Relaxed structures: TiPtCu4

Shear strain was applied to TiPtCu4 between [110] and [001]. The strain is the decrease of the right angle between them, in hundredths of a radian. Only the atoms relaxed in the strained cells.

TiPtCu4 (F-43m), relaxed in SG4 (VASP):
{"group": "F-43m", "cell": {"a": 6.699}, "sites": [["Cu", "16e", 0.1248, 0.1248, 0.6248], ["Pt", "4c", 0.25, 0.25, 0.25], ["Ti", "4a", 0, 0, 0]]}

TiPtCu4 (F-43m), +1.5% shear strain between [110] and [001], relaxed in r2SCAN (our DFT code):
{"group": "Cm", "cell": {"a": 8.173, "b": 4.752, "c": 4.752, "beta": 124.69}, "sites": [["Cu", "2a", 0.1248, 0.5, 0.3753], ["Cu", "2a", 0.1249, 0.5, 0.8747], ["Cu", "4b", 0.3752, 0.2497, 0.3752], ["Pt", "2a", 0.25, 0, 0.7516], ["Ti", "2a", 0.5, 0.5, 0.998]]}

TiPtCu4 (F-43m), +1.5% shear strain between [110] and [001], relaxed in PBEsol (our DFT code):
{"group": "Cm", "cell": {"a": 8.138, "b": 4.732, "c": 4.732, "beta": 124.69}, "sites": [["Cu", "2a", 0.3751, 0, 0.1252], ["Cu", "2a", 0.3752, 0, 0.6247], ["Cu", "4b", 0.1248, 0.2503, 0.6248], ["Pt", "2a", 0.25, 0.5, 0.2485], ["Ti", "2a", 0, 0, 0.0019]]}

TiPtCu4 (F-43m), +1.5% shear strain between [110] and [001], relaxed in HSE06 (our DFT code):
{"group": "Cm", "cell": {"a": 8.212, "b": 4.775, "c": 4.775, "beta": 124.69}, "sites": [["Cu", "2a", 0.3753, 0, 0.1258], ["Cu", "2a", 0.3754, 0, 0.6245], ["Cu", "4b", 0.1247, 0.2507, 0.6246], ["Pt", "2a", 0.25, 0.5, 0.2474], ["Ti", "2a", 0, 0, 0.0031]]}

TiPtCu4 (F-43m), +3% shear strain between [110] and [001], relaxed in r2SCAN (our DFT code):
{"group": "Cm", "cell": {"a": 8.115, "b": 4.752, "c": 4.753, "beta": 124.11}, "sites": [["Cu", "2a", 0.1247, 0.5, 0.3754], ["Cu", "2a", 0.125, 0.5, 0.875], ["Cu", "4b", 0.3752, 0.2497, 0.3752], ["Pt", "2a", 0.2501, 0, 0.7531], ["Ti", "2a", 0.4999, 0.5, 0.996]]}

TiPtCu4 (F-43m), +3% shear strain between [110] and [001], relaxed in PBEsol (our DFT code):
{"group": "Cm", "cell": {"a": 8.08, "b": 4.732, "c": 4.732, "beta": 124.11}, "sites": [["Cu", "2a", 0.375, 0, 0.125], ["Cu", "2a", 0.3753, 0, 0.6246], ["Cu", "4b", 0.1249, 0.2503, 0.6248], ["Pt", "2a", 0.2499, 0.5, 0.2471], ["Ti", "2a", 0.0001, 0, 0.0038]]}

TiPtCu4 (F-43m), +3% shear strain between [110] and [001], relaxed in HSE06 (our DFT code):
{"group": "Cm", "cell": {"a": 8.154, "b": 4.775, "c": 4.775, "beta": 124.11}, "sites": [["Cu", "2a", 0.3752, 0, 0.1256], ["Cu", "2a", 0.3754, 0, 0.6243], ["Cu", "4b", 0.1247, 0.2507, 0.6246], ["Pt", "2a", 0.2499, 0.5, 0.2449], ["Ti", "2a", 0.0001, 0, 0.006]]}

TiPtCu4 (F-43m), +4.5% shear strain between [110] and [001], relaxed in r2SCAN (our DFT code):
{"group": "Cm", "cell": {"a": 8.057, "b": 4.752, "c": 4.753, "beta": 123.54}, "sites": [["Cu", "2a", 0.1247, 0.5, 0.3756], ["Cu", "2a", 0.1251, 0.5, 0.8752], ["Cu", "4b", 0.3751, 0.2497, 0.3752], ["Pt", "2a", 0.2501, 0, 0.7546], ["Ti", "2a", 0.4999, 0.5, 0.9941]]}

TiPtCu4 (F-43m), +4.5% shear strain between [110] and [001], relaxed in PBEsol (our DFT code):
{"group": "Cm", "cell": {"a": 8.022, "b": 4.732, "c": 4.733, "beta": 123.54}, "sites": [["Cu", "2a", 0.3749, 0, 0.1247], ["Cu", "2a", 0.3753, 0, 0.6245], ["Cu", "4b", 0.1249, 0.2503, 0.6248], ["Pt", "2a", 0.2498, 0.5, 0.2456], ["Ti", "2a", 0.0002, 0, 0.0057]]}

TiPtCu4 (F-43m), +4.5% shear strain between [110] and [001], relaxed in SG4 (VASP):
{"group": "Cm", "cell": {"a": 8.031, "b": 4.737, "c": 4.738, "beta": 123.54}, "sites": [["Cu", "2a", 0.1247, 0.5, 0.3755], ["Cu", "2a", 0.125, 0.5, 0.8751], ["Cu", "4b", 0.3751, 0.2497, 0.3753], ["Pt", "2a", 0.2501, 0, 0.7543], ["Ti", "2a", 0.4998, 0.5, 0.9944]]}

TiPtCu4 (F-43m), +4.5% shear strain between [110] and [001], relaxed in r2SCAN+SOC (our DFT code):
{"group": "Cm", "cell": {"a": 8.054, "b": 4.75, "c": 4.752, "beta": 123.54}, "sites": [["Cu", "2a", 0.1247, 0.5, 0.3756], ["Cu", "2a", 0.125, 0.5, 0.8751], ["Cu", "4b", 0.3751, 0.2497, 0.3753], ["Pt", "2a", 0.2501, 0, 0.7545], ["Ti", "2a", 0.4999, 0.5, 0.9942]]}

TiPtCu4 (F-43m), +4.5% shear strain between [110] and [001], relaxed in HSE06 (our DFT code):
{"group": "Cm", "cell": {"a": 8.095, "b": 4.775, "c": 4.776, "beta": 123.54}, "sites": [["Cu", "2a", 0.3751, 0, 0.1253], ["Cu", "2a", 0.3753, 0, 0.6241], ["Cu", "4b", 0.1247, 0.2506, 0.6247], ["Pt", "2a", 0.2498, 0.5, 0.2426], ["Ti", "2a", 0.0003, 0, 0.0086]]}
